Relaxed structures from a DFT study of Ta on Ga's site in GaSb (F-43m)

They can include metastable forms and reference structures, such as a clean host or a free molecule. Learned potentials proposed many of the starting structures, and made any amorphous part.

A periodic cell (Ga26Sb27Ta, charge +2), relaxed in r2SCAN+rVV10:
54
Lattice="9.157 0 -9.157 0 9.157 -9.157 9.157 9.157 0" pbc="T T T"
Sb 10.639 10.673 -16.846
Sb 13.72 13.725 -16.771
Sb 16.697 16.725 -16.682
Sb 10.705 13.727 -13.753
Sb 10.692 7.648 -13.72
Sb 7.645 10.684 -13.706
Sb 13.734 10.754 -13.737
Sb 16.773 13.728 -13.717
Sb 13.735 16.779 -13.734
Ga 6.112 6.119 -12.197
Ga 9.16 9.147 -12.191
Ga 15.229 9.158 -12.241
Ga 12.191 12.216 -12.184
Sb 10.792 16.725 -10.766
Sb 10.683 4.604 -10.683
Sb 7.634 7.633 -10.679
Sb 13.722 7.644 -10.689
Sb 4.612 10.684 -10.676
Sb 10.681 10.681 -10.681
Sb 16.805 10.712 -10.653
Sb 7.644 13.725 -10.673
Sb 13.749 13.728 -10.693
Ga 9.156 6.114 -9.157
Ga 6.121 9.149 -9.153
Ga 12.192 9.146 -9.16
Ga 9.156 12.187 -9.156
Ta 9.134 18.17 -9.177
Ga 6.069 3.089 -9.091
Ga 3.105 6.065 -9.095
Sb 7.633 4.604 -7.628
Sb 4.595 7.646 -7.62
Sb 10.679 7.631 -7.635
Sb 7.632 10.681 -7.633
Sb 13.7 10.681 -7.637
Sb 10.669 13.719 -7.638
Ga 6.054 0.083 -6.051
Ga 3.05 3.069 -6.1
Ga 9.111 3.085 -6.077
Ga 6.096 6.107 -6.089
Ga 12.204 6.121 -6.114
Ga 9.153 9.146 -6.122
Ga 3.085 9.159 -6.073
Ga 6.13 12.217 -6.124
Ga 0.053 6.066 -6.045
Sb 4.578 4.577 -4.578
Sb 7.626 7.644 -4.589
Sb 10.67 10.68 -4.608
Ga 3.103 0.082 -3.101
Ga 0.055 3.087 -3.081
Ga 6.11 3.074 -3.054
Ga 3.066 6.108 -3.062
Ga 9.118 6.069 -3.101
Ga 3.085 3.087 -0.058
Ga 6.059 6.069 -0.046

A periodic cell (Ga26Sb27Ta, atomic moments summing to 1.3 μB), relaxed in r2SCAN+rVV10:
54
Lattice="9.157 0 -9.157 0 9.157 -9.157 9.157 9.157 0" pbc="T T T"
Sb 10.704 10.712 -16.768
Sb 13.728 13.733 -16.783
Sb 16.723 16.718 -16.724
Ga 12.231 9.176 -15.24
Sb 10.689 7.641 -13.734
Sb 7.632 10.689 -13.734
Sb 13.737 10.719 -13.734
Sb 10.689 13.733 -13.742
Sb 16.783 13.736 -13.729
Sb 13.735 16.791 -13.735
Ga 9.162 3.071 -12.22
Ga 6.106 6.111 -12.206
Ga 9.156 9.156 -12.21
Ga 15.242 9.173 -12.227
Ga 12.202 12.215 -12.199
Sb 10.686 4.586 -10.686
Sb 7.633 7.635 -10.681
Sb 13.733 7.639 -10.688
Sb 4.581 10.689 -10.682
Sb 10.681 10.683 -10.681
Sb 16.764 10.719 -10.704
Sb 7.632 13.735 -10.683
Sb 13.741 13.734 -10.686
Sb 10.749 16.719 -10.742
Ga 9.157 6.102 -9.156
Ga 6.104 9.156 -9.157
Ga 12.21 9.155 -9.154
Ga 9.158 12.206 -9.155
Ta 9.152 18.238 -9.159
Ga 6.092 3.069 -9.148
Ga 3.082 6.084 -9.138
Sb 7.628 4.586 -7.627
Sb 4.582 7.64 -7.622
Sb 10.68 7.634 -7.633
Sb 7.632 10.683 -7.631
Sb 13.731 10.689 -7.631
Sb 10.682 13.735 -7.63
Ga 6.086 0.017 -6.087
Ga 3.052 3.056 -6.102
Ga 9.155 3.068 -6.094
Ga 0.013 6.085 -6.076
Ga 6.105 6.109 -6.099
Ga 12.209 6.11 -6.106
Ga 9.158 9.155 -6.101
Ga 6.115 12.216 -6.111
Sb 4.578 4.581 -4.578
Sb 7.627 7.639 -4.578
Sb 10.681 10.689 -4.579
Ga 3.07 0.017 -3.068
Ga 6.107 3.056 -3.052
Ga 3.055 6.11 -3.054
Ga 9.15 6.082 -3.079
Ga 3.064 3.068 -0.005
Ga 6.077 6.081 -0.012

A periodic cell (Ga26Sb27Ta, charge -2), relaxed in r2SCAN+rVV10:
54
Lattice="9.157 0 -9.157 0 9.157 -9.157 9.157 9.157 0" pbc="T T T"
Ga 15.193 15.257 -18.201
Sb 10.371 10.778 -17.099
Sb 16.789 17.006 -17.002
Sb 13.798 13.64 -16.661
Ga 12.046 9.461 -15.418
Ga 18.137 15.342 -15.376
Ga 12.253 15.231 -15.219
Ga 15.223 18.233 -15.215
Ga 15.287 12.137 -15.062
Sb 10.593 7.731 -13.911
Sb 7.607 10.729 -13.778
Sb 13.794 10.421 -13.677
Sb 10.814 13.64 -13.669
Sb 17.03 13.573 -13.63
Sb 13.84 16.638 -13.631
Ga 12.132 6.222 -12.353
Ga 9.281 15.254 -12.266
Ga 9.13 9.177 -12.243
Ga 12.411 12.133 -12.18
Ga 15.321 14.999 -12.155
Ga 12.266 18.228 -12.235
Sb 16.084 11.406 -11.395
Sb 10.678 4.633 -10.799
Sb 7.581 7.619 -10.733
Sb 13.686 7.559 -10.668
Sb 4.545 10.728 -10.698
Sb 10.681 10.69 -10.713
Sb 7.627 13.819 -10.684
Sb 10.474 17.008 -10.665
Sb 13.846 13.574 -10.441
Ta 17.655 9.831 -9.817
Ga 12.095 15.334 -9.325
Ga 12.206 3.205 -9.16
Ga 9.095 6.072 -9.217
Ga 12.16 9.126 -9.169
Ga 6.077 9.174 -9.177
Ga 9.124 12.209 -9.185
Ga 6.716 2.286 -8.611
Sb 4.402 7.732 -7.716
Sb 10.596 13.839 -7.711
Sb 7.509 4.636 -7.635
Sb 10.667 7.526 -7.647
Sb 7.605 10.687 -7.624
Sb 13.62 10.612 -7.524
Ga 5.957 6.224 -6.176
Ga 12.137 12.321 -6.172
Ga 9.155 3.212 -6.109
Ga 9.15 9.123 -6.145
Sb 10.803 10.602 -4.685
Sb 4.534 4.628 -4.619
Sb 7.655 7.549 -4.621
Ga 6.097 3.13 -3.061
Ga 0.551 2.284 -2.44
Ga 6.89 8.532 -2.265

A periodic cell (Ga26Sb27Ta, charge -2, atomic moments summing to 1.2 μB), relaxed in r2SCAN+rVV10:
54
Lattice="9.157 0 -9.157 0 9.157 -9.157 9.157 9.157 0" pbc="T T T"
Sb 16.941 16.764 -16.945
Sb 13.746 13.774 -16.77
Sb 10.807 10.798 -16.65
Ga 15.359 18.178 -15.369
Ga 15.255 12.212 -15.262
Ga 9.166 12.253 -15.2
Ga 12.253 15.295 -15.218
Sb 10.672 7.612 -13.752
Sb 7.612 10.657 -13.785
Sb 13.733 10.687 -13.736
Sb 10.705 13.778 -13.718
Sb 16.768 13.767 -13.748
Sb 13.739 16.902 -13.73
Ga 12.212 6.111 -12.204
Ga 9.15 9.161 -12.23
Ga 6.078 12.138 -12.232
Ga 12.211 12.213 -12.213
Ga 18.292 12.238 -12.248
Ga 9.161 15.238 -12.178
Ga 15.222 15.291 -12.247
Ga 12.096 18.179 -12.117
Sb 16.716 10.736 -10.764
Sb 10.685 4.576 -10.686
Sb 7.624 7.631 -10.69
Sb 13.759 7.62 -10.672
Sb 4.524 10.654 -10.702
Sb 10.684 10.676 -10.686
Sb 7.594 13.689 -10.717
Sb 13.726 13.766 -10.697
Sb 10.517 16.765 -10.54
Ga 9.16 6.107 -9.154
Ga 6.083 9.161 -9.166
Ga 12.231 9.161 -9.15
Ga 9.152 12.21 -9.16
Ga 15.229 12.232 -9.18
Ga 12.161 15.24 -9.177
Ta 9.195 0.214 -9.119
Ga 3.103 12.244 -9.144
Ga 6.142 15.239 -9.142
Sb 7.628 4.576 -7.629
Sb 4.557 7.612 -7.649
Sb 10.692 7.633 -7.621
Sb 7.625 10.675 -7.63
Sb 13.784 10.665 -7.621
Sb 10.709 13.688 -7.605
Ga 6.104 6.111 -6.108
Ga 3.085 9.136 -6.072
Ga 9.162 9.162 -6.083
Ga 12.231 12.147 -6.087
Ga 9.144 15.237 -6.143
Sb 4.577 4.569 -4.579
Sb 7.634 7.62 -4.56
Sb 10.692 10.669 -4.536
Ga 6.08 9.158 -3.076

A periodic cell (Ga26Sb27Ta, charge -4), relaxed in r2SCAN+rVV10:
54
Lattice="9.157 0 -9.157 0 9.157 -9.157 9.157 9.157 0" pbc="T T T"
Ga 15.199 15.25 -18.207
Sb 10.401 10.804 -17.065
Sb 16.769 17.009 -16.991
Sb 13.783 13.671 -16.675
Ga 12.062 9.451 -15.402
Ga 18.083 15.333 -15.366
Ga 12.225 15.244 -15.238
Ga 15.195 18.224 -15.239
Ga 15.283 12.184 -15.06
Sb 10.586 7.727 -13.914
Sb 7.593 10.738 -13.807
Sb 13.812 10.456 -13.671
Sb 10.801 13.661 -13.675
Sb 13.823 16.651 -13.65
Sb 17.036 13.602 -13.62
Ga 12.111 6.204 -12.343
Ga 9.116 9.181 -12.259
Ga 9.274 15.236 -12.251
Ga 12.236 18.209 -12.266
Ga 12.419 12.167 -12.186
Ga 15.304 15.004 -12.179
Sb 16.117 11.31 -11.382
Sb 10.651 4.635 -10.786
Sb 13.672 7.548 -10.678
Sb 7.568 7.628 -10.742
Sb 4.501 10.733 -10.711
Sb 10.679 10.712 -10.732
Sb 7.599 13.801 -10.705
Sb 10.485 17.003 -10.683
Sb 13.864 13.597 -10.445
Ta 17.638 9.758 -9.832
Ga 12.115 15.321 -9.377
Ga 9.114 6.106 -9.195
Ga 6.056 9.181 -9.189
Ga 12.191 9.162 -9.181
Ga 9.126 12.219 -9.184
Ga 12.176 3.196 -9.12
Ga 6.888 2.205 -8.535
Sb 4.401 7.728 -7.718
Sb 10.594 13.872 -7.715
Sb 7.534 4.64 -7.644
Sb 10.674 7.606 -7.644
Sb 7.585 10.711 -7.627
Sb 13.669 10.672 -7.565
Ga 5.965 6.205 -6.19
Ga 12.122 12.31 -6.185
Ga 9.194 3.191 -6.126
Ga 9.133 9.152 -6.12
Sb 4.52 4.628 -4.627
Sb 7.653 7.525 -4.635
Sb 10.759 10.653 -4.644
Ga 6.069 3.086 -3.078
Ga 0.653 2.172 -2.257
Ga 6.897 8.469 -2.269

A periodic cell (Ga26Sb27Ta, charge -3, atomic moments summing to 0.6 μB), relaxed in r2SCAN+rVV10:
54
Lattice="9.157 0 -9.157 0 9.157 -9.157 9.157 9.157 0" pbc="T T T"
Ga 15.202 15.252 -18.204
Sb 10.383 10.795 -17.088
Sb 16.781 17.015 -16.999
Sb 13.798 13.654 -16.668
Ga 12.047 9.454 -15.417
Ga 18.115 15.337 -15.372
Ga 12.248 15.229 -15.221
Ga 15.215 18.228 -15.22
Ga 15.281 12.146 -15.065
Sb 10.589 7.731 -13.912
Sb 7.605 10.736 -13.789
Sb 13.794 10.431 -13.677
Sb 10.805 13.65 -13.67
Sb 17.026 13.577 -13.625
Sb 13.838 16.642 -13.635
Ga 12.126 6.216 -12.352
Ga 9.278 15.245 -12.255
Ga 9.124 9.176 -12.249
Ga 12.407 12.142 -12.185
Ga 15.317 14.998 -12.157
Ga 12.261 18.221 -12.241
Sb 16.085 11.378 -11.394
Sb 10.679 4.636 -10.788
Sb 7.581 7.621 -10.733
Sb 13.682 7.554 -10.673
Sb 4.532 10.736 -10.702
Sb 10.68 10.697 -10.718
Sb 7.616 13.81 -10.694
Sb 10.477 17.014 -10.675
Sb 13.851 13.577 -10.444
Ta 17.637 9.814 -9.833
Ga 12.102 15.331 -9.345
Ga 9.108 6.08 -9.204
Ga 12.172 9.132 -9.172
Ga 6.071 9.176 -9.182
Ga 9.125 12.211 -9.185
Ga 12.195 3.192 -9.135
Ga 6.766 2.266 -8.589
Sb 4.403 7.734 -7.718
Sb 10.593 13.855 -7.715
Sb 7.522 4.639 -7.633
Sb 10.675 7.553 -7.639
Sb 7.6 10.694 -7.623
Sb 13.634 10.631 -7.533
Ga 5.96 6.218 -6.181
Ga 12.131 12.323 -6.178
Ga 9.176 3.194 -6.121
Ga 9.15 9.13 -6.133
Sb 10.794 10.622 -4.669
Sb 4.532 4.63 -4.621
Sb 7.656 7.541 -4.626
Ga 6.088 3.106 -3.07
Ga 0.575 2.26 -2.385
Ga 6.888 8.512 -2.272

A periodic cell (Ga26Sb27Ta, charge -1, atomic moments summing to 1.8 μB), relaxed in r2SCAN+rVV10:
54
Lattice="9.157 0 -9.157 0 9.157 -9.157 9.157 9.157 0" pbc="T T T"
Ga 12.233 12.222 -18.299
Ga 15.261 15.258 -18.3
Sb 13.735 13.742 -16.784
Sb 16.788 16.782 -16.804
Sb 10.783 10.733 -16.682
Ga 15.257 12.214 -15.262
Ga 12.215 15.258 -15.257
Ga 18.293 15.261 -15.268
Ga 15.268 18.301 -15.27
Ga 9.171 12.224 -15.235
Sb 10.681 7.622 -13.739
Sb 7.629 10.683 -13.739
Sb 13.732 10.704 -13.738
Sb 10.69 13.742 -13.735
Sb 16.785 13.735 -13.735
Sb 13.736 16.802 -13.734
Ga 12.203 6.098 -12.201
Ga 9.16 9.153 -12.214
Ga 15.223 9.159 -12.248
Ga 6.109 12.206 -12.205
Ga 12.208 12.214 -12.211
Ga 18.292 12.203 -12.219
Ga 9.171 15.256 -12.214
Ga 15.256 15.256 -12.212
Ga 12.2 18.301 -12.202
Sb 10.679 4.561 -10.684
Sb 7.631 7.629 -10.682
Sb 13.74 7.627 -10.687
Sb 4.575 10.684 -10.684
Sb 10.681 10.685 -10.683
Sb 16.728 10.674 -10.744
Sb 7.627 13.746 -10.687
Sb 13.736 13.735 -10.682
Sb 10.666 16.779 -10.685
Ga 9.157 6.091 -9.156
Ga 6.099 9.152 -9.154
Ga 12.215 9.151 -9.16
Ga 9.154 12.216 -9.157
Ga 15.254 12.202 -9.177
Ga 12.202 15.262 -9.175
Ta 9.19 0.085 -9.126
Sb 7.63 4.562 -7.633
Sb 4.574 7.623 -7.63
Sb 10.681 7.629 -7.633
Sb 7.629 10.683 -7.631
Sb 13.736 10.684 -7.631
Sb 10.683 13.745 -7.63
Ga 6.111 6.099 -6.109
Ga 3.093 9.142 -6.06
Ga 9.154 9.152 -6.098
Ga 12.204 12.208 -6.109
Sb 4.577 4.578 -4.578
Sb 7.626 7.627 -4.573
Sb 10.683 10.684 -4.577

A periodic cell (Ga26Sb27Ta, charge +1, atomic moments summing to 0.7 μB), relaxed in r2SCAN+rVV10:
54
Lattice="9.157 0 -9.157 0 9.157 -9.157 9.157 9.157 0" pbc="T T T"
Sb 10.663 10.7 -16.815
Sb 13.707 13.718 -16.779
Sb 16.68 16.711 -16.72
Ga 12.227 9.172 -15.243
Sb 10.691 7.645 -13.729
Sb 7.641 10.686 -13.718
Sb 13.733 10.733 -13.736
Sb 10.691 13.735 -13.736
Sb 16.782 13.735 -13.734
Sb 13.736 16.784 -13.736
Ga 6.113 6.113 -12.203
Ga 9.16 9.151 -12.198
Ga 15.24 9.171 -12.228
Ga 12.2 12.219 -12.189
Sb 10.688 4.595 -10.684
Sb 7.634 7.632 -10.679
Sb 13.726 7.643 -10.689
Sb 4.601 10.695 -10.676
Sb 10.682 10.685 -10.681
Sb 16.795 10.721 -10.675
Sb 7.63 13.73 -10.672
Sb 13.759 13.724 -10.687
Sb 10.801 16.722 -10.744
Ga 9.157 6.104 -9.156
Ga 6.113 9.152 -9.155
Ga 12.2 9.152 -9.156
Ga 9.158 12.2 -9.155
Ta 9.142 18.183 -9.168
Ga 6.094 3.07 -9.126
Ga 3.112 6.069 -9.122
Sb 7.628 4.593 -7.627
Sb 4.591 7.644 -7.617
Sb 10.678 7.631 -7.634
Sb 7.631 10.684 -7.633
Sb 13.714 10.691 -7.637
Sb 10.685 13.729 -7.637
Ga 6.068 0.059 -6.071
Ga 3.049 3.061 -6.096
Ga 9.129 3.08 -6.081
Ga 0.039 6.082 -6.073
Ga 6.102 6.108 -6.092
Ga 12.203 6.113 -6.108
Ga 9.153 9.15 -6.113
Ga 6.116 12.217 -6.12
Sb 4.578 4.58 -4.578
Sb 7.626 7.643 -4.579
Sb 10.673 10.683 -4.595
Ga 3.097 0.062 -3.086
Ga 0.037 3.085 -3.076
Ga 6.112 3.065 -3.057
Ga 3.06 6.11 -3.059
Ga 9.128 6.084 -3.074
Ga 3.059 3.065 -0.026
Ga 6.044 6.063 -0.024

A periodic cell (Ga26Sb27Ta, charge -1, atomic moments summing to 1.8 μB), relaxed in r2SCAN+rVV10:
54
Lattice="9.157 0 -9.157 0 9.157 -9.157 9.157 9.157 0" pbc="T T T"
Ga 12.087 12.097 -18.264
Ga 15.234 15.236 -18.093
Sb 10.386 10.458 -17.059
Sb 13.651 13.639 -16.76
Sb 16.876 16.897 -16.835
Ga 12.093 9.268 -15.365
Ga 9.2 12.116 -15.352
Ga 9.129 6.133 -15.25
Ga 6.13 9.148 -15.254
Ga 15.271 12.213 -15.211
Ga 12.221 15.254 -15.227
Sb 10.684 13.666 -13.77
Sb 10.698 7.669 -13.739
Sb 7.643 10.713 -13.717
Sb 13.703 10.659 -13.744
Sb 16.809 13.728 -13.685
Sb 13.751 16.789 -13.71
Ga 6.124 6.107 -12.172
Ga 12.245 6.173 -12.181
Ga 3.055 9.147 -12.17
Ga 9.173 9.174 -12.192
Ga 12.242 12.219 -12.179
Ga 6.126 12.253 -12.177
Ga 9.376 15.274 -12.178
Ga 9.155 3.032 -12.113
Ga 15.358 9.434 -12.098
Sb 10.726 4.617 -10.659
Sb 7.65 7.649 -10.651
Sb 4.587 10.713 -10.658
Sb 13.816 7.673 -10.625
Sb 10.706 10.692 -10.646
Sb 13.771 13.729 -10.639
Sb 7.658 13.781 -10.616
Sb 10.643 16.955 -10.522
Sb 17.093 10.602 -10.353
Ga 3.053 6.135 -9.16
Ga 6.179 3.031 -9.131
Ga 9.176 6.11 -9.123
Ga 6.109 9.172 -9.128
Ga 12.259 9.185 -9.096
Ga 9.198 12.228 -9.096
Sb 7.641 4.618 -7.568
Sb 10.706 7.648 -7.596
Sb 4.567 7.67 -7.593
Sb 7.651 10.69 -7.591
Sb 13.765 10.728 -7.577
Sb 10.706 13.778 -7.59
Ga 3.071 3.091 -6.062
Ga 6.124 6.173 -6.046
Ga 9.208 9.187 -6.043
Sb 4.6 4.627 -4.54
Sb 7.673 7.685 -4.485
Sb 10.715 10.726 -4.522
Ta 7.747 7.695 -1.42

A periodic cell (Ga63Sb64Ta, charge +2), relaxed in r2SCAN+rVV10:
128
Lattice="-12.2093 0 12.2093 0 12.2093 12.2093 -12.2093 12.2093 0" pbc="T T T"
Ga -3.091 3.095 0.048
Ga -6.102 6.104 0.02
Ga -9.109 9.118 0.045
Ga -3.102 0.058 3.106
Ga -6.113 3.069 3.066
Ga -0.042 3.093 3.09
Ga -9.147 6.102 3.063
Ga -3.065 6.116 3.067
Ga -12.169 9.118 3.104
Ga -6.098 9.15 3.066
Ga -9.122 12.188 3.087
Sb -4.58 4.584 4.583
Sb -7.628 7.632 4.581
Sb -10.677 10.692 4.601
Sb -13.729 13.739 4.607
Ga -6.104 0.021 6.106
Ga -9.146 3.068 6.098
Ga -3.061 3.07 6.114
Ga -12.19 6.103 6.109
Ga -6.103 6.11 6.107
Ga -0.018 6.103 6.102
Ga -9.144 9.15 6.112
Ga -15.258 9.164 6.118
Ga -3.062 9.151 6.101
Ga -12.204 12.208 6.129
Ga -6.105 12.195 6.104
Ga -9.159 15.267 6.118
Sb -7.626 4.584 7.629
Sb -10.682 7.637 7.634
Sb -4.578 7.633 7.631
Sb -13.735 10.686 7.639
Sb -7.634 10.685 7.636
Sb -16.784 13.736 7.634
Sb -10.678 13.742 7.638
Sb -13.734 16.787 7.638
Ga -9.104 0.059 9.106
Ga -12.168 3.092 9.121
Ga -6.094 3.07 9.145
Ga -9.143 6.116 9.144
Ga -3.059 6.104 9.149
Ga -0.037 9.118 9.112
Ga -6.108 9.151 9.147
Ga -3.089 12.19 9.12
Ga -15.259 6.119 9.16
Ga -18.303 9.164 9.163
Ga -12.205 9.16 9.162
Ga -15.257 12.214 9.162
Ga -9.158 12.209 9.161
Ga -12.21 15.26 9.162
Ga -6.117 15.267 9.161
Ga -9.161 18.31 9.163
Sb -10.684 4.605 10.682
Sb -13.736 7.639 10.683
Sb -7.632 7.637 10.684
Sb -16.78 10.686 10.684
Sb -10.682 10.687 10.684
Sb -4.596 10.692 10.68
Sb -19.811 13.739 10.688
Sb -13.733 13.739 10.685
Sb -7.634 13.742 10.682
Sb -16.781 16.787 10.684
Sb -10.68 16.787 10.683
Sb -13.731 19.824 10.686
Ga -9.118 3.095 12.162
Ga -12.208 6.126 12.21
Ga -6.106 6.103 12.19
Ga -3.096 9.12 12.167
Ga -15.257 9.161 12.213
Ga -9.159 9.161 12.207
Ga -18.291 12.209 12.214
Ga -12.209 12.209 12.21
Ga -6.124 12.208 12.207
Ga -15.257 15.26 12.208
Ga -9.159 15.259 12.212
Ga -12.208 18.297 12.211
Ta -12.207 24.345 12.211
Sb -13.733 4.606 13.738
Sb -16.784 7.637 13.736
Sb -10.68 7.639 13.738
Sb -19.818 10.692 13.742
Sb -13.735 10.687 13.737
Sb -7.635 10.685 13.737
Sb -22.901 13.747 13.721
Sb -16.781 13.742 13.739
Sb -10.684 13.738 13.735
Sb -4.605 13.739 13.735
Sb -19.836 16.795 13.748
Sb -13.736 16.787 13.738
Sb -7.635 16.787 13.737
Sb -16.801 19.831 13.747
Sb -10.684 19.824 13.738
Sb -13.794 22.855 13.795
Ga -9.158 6.117 15.26
Ga -12.211 9.16 15.259
Ga -6.114 9.162 15.259
Ga -15.258 12.208 15.26
Ga -9.16 12.212 15.258
Ga -18.301 15.266 15.258
Ga -12.207 15.259 15.259
Ga -15.256 18.31 15.257
Sb -13.735 7.638 16.786
Sb -16.783 10.686 16.785
Sb -10.682 10.685 16.783
Sb -13.738 13.742 16.784
Sb -7.633 13.736 16.787
Sb -19.833 13.762 16.795
Sb -22.879 16.795 16.792
Sb -16.79 16.799 16.788
Sb -10.682 16.787 16.784
Sb -19.839 19.842 16.788
Sb -13.748 19.83 16.806
Sb -16.799 22.883 16.801
Ga -9.158 9.162 18.303
Ga -12.213 12.207 18.294
Ga -15.258 15.267 18.301
Ga -18.313 18.32 18.314
Sb -13.739 10.691 19.824
Sb -10.687 13.739 19.815
Sb -16.796 13.763 19.832
Sb -19.838 16.799 19.84
Sb -13.749 16.796 19.838
Sb -22.879 19.83 19.825
Sb -16.789 19.844 19.841
Sb -19.828 22.883 19.829
Sb -22.83 22.855 22.836
Sb -13.725 13.743 22.911
Sb -16.791 16.797 22.88
Sb -19.825 19.831 22.882

A periodic cell (Ga63Sb64Ta, charge -1, atomic moments summing to 1.8 μB), relaxed in r2SCAN+rVV10:
128
Lattice="-12.2093 0 12.2093 0 12.2093 12.2093 -12.2093 12.2093 0" pbc="T T T"
Ga -9.102 12.206 3.108
Sb -4.577 4.578 4.578
Sb -7.633 7.632 4.577
Sb -10.683 10.682 4.573
Sb -13.737 13.738 4.577
Ga -6.105 6.104 6.104
Ga -9.162 9.159 6.103
Ga -18.313 12.206 6.105
Ga -12.208 12.208 6.098
Ga -15.257 15.257 6.105
Sb -7.631 4.578 7.632
Sb -10.683 7.63 7.631
Sb -4.577 7.632 7.632
Sb -13.735 10.685 7.63
Sb -7.629 10.684 7.63
Sb -16.789 13.737 7.63
Sb -10.685 13.736 7.629
Sb -13.735 16.792 7.629
Ga -3.096 12.204 9.112
Ga -9.162 6.098 9.162
Ga -12.21 9.156 9.156
Ga -6.103 9.159 9.162
Ga -15.262 12.208 9.156
Ga -9.155 12.211 9.155
Ga -18.314 15.257 9.162
Ga -12.207 15.264 9.156
Ga -15.255 18.316 9.163
Sb -10.683 4.569 10.685
Sb -13.733 7.631 10.685
Sb -7.63 7.629 10.684
Sb -16.788 10.685 10.684
Sb -10.682 10.685 10.683
Sb -4.573 10.68 10.685
Sb -19.842 13.738 10.682
Sb -13.735 13.738 10.683
Sb -7.629 13.737 10.685
Sb -16.789 16.792 10.683
Sb -10.684 16.793 10.685
Sb -13.736 19.85 10.682
Ta -12.202 0.107 12.216
Ga -12.209 6.095 12.21
Ga -15.262 9.156 12.209
Ga -9.155 9.155 12.211
Ga -18.32 12.207 12.211
Ga -12.209 12.209 12.209
Ga -6.098 12.207 12.208
Ga -21.344 15.273 12.224
Ga -15.262 15.264 12.211
Ga -9.156 15.264 12.208
Ga -3.068 15.266 12.199
Ga -18.307 18.319 12.214
Ga -12.209 18.324 12.21
Ga -15.257 21.366 12.227
Sb -13.734 4.569 13.736
Sb -16.788 7.63 13.735
Sb -10.684 7.631 13.734
Sb -19.846 10.682 13.735
Sb -13.735 10.685 13.737
Sb -7.63 10.686 13.736
Sb -16.789 13.736 13.734
Sb -10.683 13.738 13.736
Sb -4.576 13.735 13.739
Sb -19.827 16.805 13.735
Sb -13.734 16.793 13.734
Sb -7.629 16.792 13.736
Sb -16.793 19.84 13.737
Sb -10.683 19.852 13.736
Sb -13.721 22.897 13.731
Sb -22.803 13.763 13.829
Ga -15.257 6.098 15.257
Ga -18.316 9.16 15.256
Ga -12.208 9.155 15.263
Ga -15.264 12.211 15.264
Ga -9.156 12.208 15.263
Ga -24.405 15.275 15.286
Ga -18.31 15.266 15.266
Ga -12.21 15.264 15.263
Ga -6.104 15.258 15.258
Ga -21.362 18.316 15.265
Ga -15.262 18.317 15.265
Ga -9.165 18.317 15.254
Ga -18.313 21.364 15.264
Ga -12.228 21.361 15.265
Ga -15.258 24.405 15.26
Sb -13.735 7.629 16.789
Sb -16.788 10.684 16.79
Sb -10.682 10.686 16.789
Sb -19.807 13.747 16.82
Sb -13.733 13.736 16.79
Sb -7.628 13.736 16.79
Sb -22.891 16.805 16.801
Sb -16.784 16.793 16.787
Sb -10.683 16.792 16.79
Sb -19.839 19.843 16.788
Sb -13.737 19.833 16.799
Sb -16.791 22.896 16.793
Ga -15.257 9.159 18.316
Ga -18.308 12.213 18.32
Ga -12.21 12.207 18.32
Ga -21.362 15.265 18.317
Ga -15.262 15.265 18.314
Ga -9.161 15.258 18.314
Ga -24.413 18.318 18.321
Ga -18.313 18.314 18.315
Ga -12.215 18.313 18.313
Ga -21.363 21.363 18.315
Ga -15.263 21.361 18.314
Sb -13.734 10.68 19.845
Sb -16.807 13.746 19.821
Sb -10.679 13.736 19.842
Sb -19.841 16.793 19.843
Sb -13.733 16.798 19.834
Sb -22.89 19.839 19.834
Sb -16.786 19.841 19.842
Sb -19.834 22.896 19.837
Ga -12.218 15.268 21.348
Ga -18.314 15.266 21.366
Ga -21.363 18.317 21.365
Ga -15.263 18.312 21.365
Ga -24.4 21.364 21.369
Ga -18.313 21.362 21.365
Ga -21.367 24.405 21.369
Sb -13.813 13.76 22.811
Sb -16.793 16.797 22.895
Sb -19.828 19.834 22.892
Sb -22.898 22.896 22.904
Ga -18.315 18.313 24.414
Ga -21.364 21.362 24.4
